Relaxed structures: Cs2RbOCl

In Cs2RbOCl, one O atom in 6 was replaced by N, F or P. All runs used one cell of 30 atoms, in which the atoms and the lattice relaxed.

Cs2RbOCl (Cmcm), relaxed in r2SCAN:
{"group": "Cmcm", "cell": {"a": 4.295, "b": 14.841, "c": 10.601}, "sites": [["Cl", "4c", 0, 0.2673, 0.75], ["Cs", "8f", 0, 0.3734, 0.0488], ["O", "4a", 0, 0, 0], ["Rb", "4c", 0, 0.0657, 0.25]]}

Cs2RbOCl (Cmcm), relaxed in PBEsol:
{"group": "Cmcm", "cell": {"a": 4.237, "b": 14.618, "c": 10.512}, "sites": [["Cl", "4c", 0, 0.2666, 0.75], ["Cs", "8f", 0, 0.3729, 0.0476], ["O", "4a", 0, 0, 0], ["Rb", "4c", 0, 0.0665, 0.25]]}

Cs2RbOCl (Cmcm), relaxed in r2SCAN+D4:
{"group": "Cmcm", "cell": {"a": 4.279, "b": 14.755, "c": 10.581}, "sites": [["Cl", "4c", 0, 0.267, 0.75], ["Cs", "8f", 0, 0.3729, 0.0487], ["O", "4a", 0, 0, 0], ["Rb", "4c", 0, 0.0653, 0.25]]}

Cs2RbOCl (Cmcm), relaxed in HISS:
{"group": "Cmcm", "cell": {"a": 4.291, "b": 14.863, "c": 10.52}, "sites": [["Cl", "4c", 0, 0.2679, 0.75], ["Cs", "8f", 0, 0.3754, 0.0493], ["O", "4a", 0, 0, 0], ["Rb", "4c", 0, 0.0661, 0.25]]}

N substituting for O in Cs2RbOCl (Cmcm), 1 in 6, spin-polarized, relaxed in r2SCAN:
{"group": "C2/m", "cell": {"a": 14.904, "b": 12.91, "c": 10.673, "beta": 90.5}, "sites": [["Cl", "4i", 0.2294, 0.5, 0.7514], ["Cl", "8j", 0.2352, 0.1688, 0.7472], ["Cs", "4i", 0.1257, 0.5, 0.453], ["Cs", "4i", 0.1259, 0.5, 0.0488], ["Cs", "8j", 0.1257, 0.1669, 0.4479], ["Cs", "8j", 0.1296, 0.1708, 0.0476], ["N", "2a", 0, 0, 0], ["O", "2c", 0, 0, 0.5], ["O", "4g", 0, 0.3328, 0], ["O", "4h", 0, 0.3327, 0.5], ["Rb", "4i", 0.0737, 0, 0.738], ["Rb", "8j", 0.065, 0.3316, 0.7498]]}

N substituting for O in Cs2RbOCl (Cmcm), 1 in 6, spin-polarized, relaxed in PBEsol:
{"group": "C2/m", "cell": {"a": 14.602, "b": 12.803, "c": 10.583, "beta": 90.53}, "sites": [["Cl", "4i", 0.232, 0.5, 0.7519], ["Cl", "8j", 0.2359, 0.1682, 0.7467], ["Cs", "4i", 0.1267, 0.5, 0.4545], ["Cs", "4i", 0.1273, 0.5, 0.0477], ["Cs", "8j", 0.1264, 0.1673, 0.4494], ["Cs", "8j", 0.1285, 0.1719, 0.0451], ["N", "2a", 0, 0, 0], ["O", "2c", 0, 0, 0.5], ["O", "4g", 0, 0.335, 0], ["O", "4h", 0, 0.3331, 0.5], ["Rb", "4i", 0.0725, 0, 0.7386], ["Rb", "8j", 0.0662, 0.3323, 0.7497]]}

N substituting for O in Cs2RbOCl (Cmcm), 1 in 6, spin-polarized, relaxed in r2SCAN+D4:
{"group": "C2/m", "cell": {"a": 14.767, "b": 12.929, "c": 10.641, "beta": 90.59}, "sites": [["Cl", "4i", 0.2317, 0.5, 0.7524], ["Cl", "8j", 0.2353, 0.168, 0.7467], ["Cs", "4i", 0.1265, 0.5, 0.4536], ["Cs", "4i", 0.127, 0.5, 0.0493], ["Cs", "8j", 0.1261, 0.1671, 0.4478], ["Cs", "8j", 0.1291, 0.1722, 0.0465], ["N", "2a", 0, 0, 0], ["O", "2c", 0, 0, 0.5], ["O", "4g", 0, 0.3351, 0], ["O", "4h", 0, 0.333, 0.5], ["Rb", "4i", 0.0721, 0, 0.7383], ["Rb", "8j", 0.0651, 0.3321, 0.75]]}

N substituting for O in Cs2RbOCl (Cmcm), 1 in 6, spin-polarized, relaxed in HISS:
{"group": "C2/m", "cell": {"a": 14.865, "b": 12.969, "c": 10.593, "beta": 90.45}, "sites": [["Cl", "4i", 0.2307, 0.5, 0.7518], ["Cl", "8j", 0.2342, 0.1683, 0.7466], ["Cs", "4i", 0.1241, 0.5, 0.4526], ["Cs", "4i", 0.1246, 0.5, 0.0494], ["Cs", "8j", 0.1237, 0.1674, 0.4474], ["Cs", "8j", 0.1265, 0.1728, 0.0473], ["N", "2a", 0, 0, 0], ["O", "2c", 0, 0, 0.5], ["O", "4g", 0, 0.3353, 0], ["O", "4h", 0, 0.3332, 0.5], ["Rb", "4i", 0.0726, 0, 0.738], ["Rb", "8j", 0.0659, 0.3326, 0.7496]]}

F substituting for O in Cs2RbOCl (Cmcm), 1 in 6, spin-polarized, relaxed in r2SCAN:
{"group": "C2/m", "cell": {"a": 14.827, "b": 13.023, "c": 10.768, "beta": 90.72}, "sites": [["Cl", "4i", 0.2393, 0.5, 0.7542], ["Cl", "8j", 0.2325, 0.1653, 0.7556], ["Cs", "4i", 0.1252, 0.5, 0.0468], ["Cs", "4i", 0.1265, 0.5, 0.4533], ["Cs", "8j", 0.1262, 0.1694, 0.4531], ["Cs", "8j", 0.1286, 0.1775, 0.0507], ["F", "2a", 0, 0, 0], ["O", "2c", 0, 0, 0.5], ["O", "4g", 0, 0.329, 0], ["O", "4h", 0, 0.3343, 0.5], ["Rb", "4i", 0.0635, 0, 0.7397], ["Rb", "8j", 0.0661, 0.3365, 0.7466]]}

F substituting for O in Cs2RbOCl (Cmcm), 1 in 6, spin-polarized, relaxed in PBEsol:
{"group": "C2/m", "cell": {"a": 14.619, "b": 12.854, "c": 10.667, "beta": 90.78}, "sites": [["Cl", "4i", 0.2398, 0.5, 0.7538], ["Cl", "8j", 0.2329, 0.1654, 0.7561], ["Cs", "4i", 0.1256, 0.5, 0.0457], ["Cs", "4i", 0.1266, 0.5, 0.4537], ["Cs", "8j", 0.1264, 0.1692, 0.4536], ["Cs", "8j", 0.1291, 0.1779, 0.0505], ["F", "2a", 0, 0, 0], ["O", "2c", 0, 0, 0.5], ["O", "4g", 0, 0.3292, 0], ["O", "4h", 0, 0.3342, 0.5], ["Rb", "4i", 0.0645, 0, 0.7397], ["Rb", "8j", 0.0668, 0.3364, 0.7466]]}

F substituting for O in Cs2RbOCl (Cmcm), 1 in 6, spin-polarized, relaxed in r2SCAN+D4:
{"group": "C2/m", "cell": {"a": 14.746, "b": 12.974, "c": 10.741, "beta": 90.63}, "sites": [["Cl", "4i", 0.24, 0.5, 0.7537], ["Cl", "8j", 0.2329, 0.1652, 0.7553], ["Cs", "4i", 0.1256, 0.5, 0.0466], ["Cs", "4i", 0.1272, 0.5, 0.453], ["Cs", "8j", 0.1268, 0.1693, 0.4529], ["Cs", "8j", 0.129, 0.1773, 0.0505], ["F", "2a", 0, 0, 0], ["O", "2c", 0, 0, 0.5], ["O", "4g", 0, 0.329, 0], ["O", "4h", 0, 0.3343, 0.5], ["Rb", "4i", 0.0629, 0, 0.7398], ["Rb", "8j", 0.0657, 0.3366, 0.7464]]}

P substituting for O in Cs2RbOCl (Cmcm), 1 in 6, spin-polarized, relaxed in r2SCAN:
{"group": "C2/m", "cell": {"a": 15.152, "b": 13.39, "c": 10.696, "beta": 91.0}, "sites": [["Cl", "4i", 0.2246, 0.5, 0.7525], ["Cl", "8j", 0.236, 0.1713, 0.7362], ["Cs", "4i", 0.1228, 0.5, 0.4529], ["Cs", "4i", 0.1248, 0.5, 0.0489], ["Cs", "8j", 0.12, 0.1656, 0.4364], ["Cs", "8j", 0.1336, 0.1993, 0.0454], ["O", "2c", 0, 0, 0.5], ["O", "4g", 0, 0.3421, 0], ["O", "4h", 0, 0.3331, 0.5], ["P", "2a", 0, 0, 0], ["Rb", "4i", 0.0876, 0, 0.7194], ["Rb", "8j", 0.0673, 0.3311, 0.7438]]}

P substituting for O in Cs2RbOCl (Cmcm), 1 in 6, spin-polarized, relaxed in PBEsol:
{"group": "C2/m", "cell": {"a": 14.893, "b": 13.208, "c": 10.624, "beta": 90.94}, "sites": [["Cl", "4i", 0.2238, 0.5, 0.7495], ["Cl", "8j", 0.2368, 0.1713, 0.7371], ["Cs", "4i", 0.123, 0.5, 0.453], ["Cs", "4i", 0.1259, 0.5, 0.0457], ["Cs", "8j", 0.1213, 0.1661, 0.4392], ["Cs", "8j", 0.1334, 0.1987, 0.0448], ["O", "2c", 0, 0, 0.5], ["O", "4g", 0, 0.3421, 0], ["O", "4h", 0, 0.3326, 0.5], ["P", "2a", 0, 0, 0], ["Rb", "4i", 0.0865, 0, 0.7211], ["Rb", "8j", 0.0676, 0.3308, 0.7434]]}

P substituting for O in Cs2RbOCl (Cmcm), 1 in 6, spin-polarized, relaxed in r2SCAN+D4:
{"group": "C2/m", "cell": {"a": 15.081, "b": 13.335, "c": 10.658, "beta": 91.0}, "sites": [["Cl", "4i", 0.2258, 0.5, 0.7536], ["Cl", "8j", 0.2363, 0.1711, 0.7358], ["Cs", "4i", 0.1234, 0.5, 0.4534], ["Cs", "4i", 0.1253, 0.5, 0.0498], ["Cs", "8j", 0.1203, 0.1656, 0.4361], ["Cs", "8j", 0.1343, 0.1987, 0.0454], ["O", "2c", 0, 0, 0.5], ["O", "4g", 0, 0.342, 0], ["O", "4h", 0, 0.3332, 0.5], ["P", "2a", 0, 0, 0], ["Rb", "4i", 0.0874, 0, 0.7195], ["Rb", "8j", 0.0672, 0.3312, 0.7443]]}

P substituting for O in Cs2RbOCl (Cmcm), 1 in 6, spin-polarized, relaxed in HISS:
{"group": "C2/m", "cell": {"a": 15.14, "b": 13.389, "c": 10.678, "beta": 90.75}, "sites": [["Cl", "4i", 0.2218, 0.5, 0.7484], ["Cl", "8j", 0.2355, 0.1722, 0.7366], ["Cs", "4i", 0.1208, 0.5, 0.4513], ["Cs", "4i", 0.1228, 0.5, 0.0462], ["Cs", "8j", 0.1187, 0.166, 0.4373], ["Cs", "8j", 0.1318, 0.2007, 0.0451], ["O", "2c", 0, 0, 0.5], ["O", "4g", 0, 0.3427, 0], ["O", "4h", 0, 0.3329, 0.5], ["P", "2a", 0, 0, 0], ["Rb", "4i", 0.0876, 0, 0.7188], ["Rb", "8j", 0.0667, 0.3314, 0.7422]]}
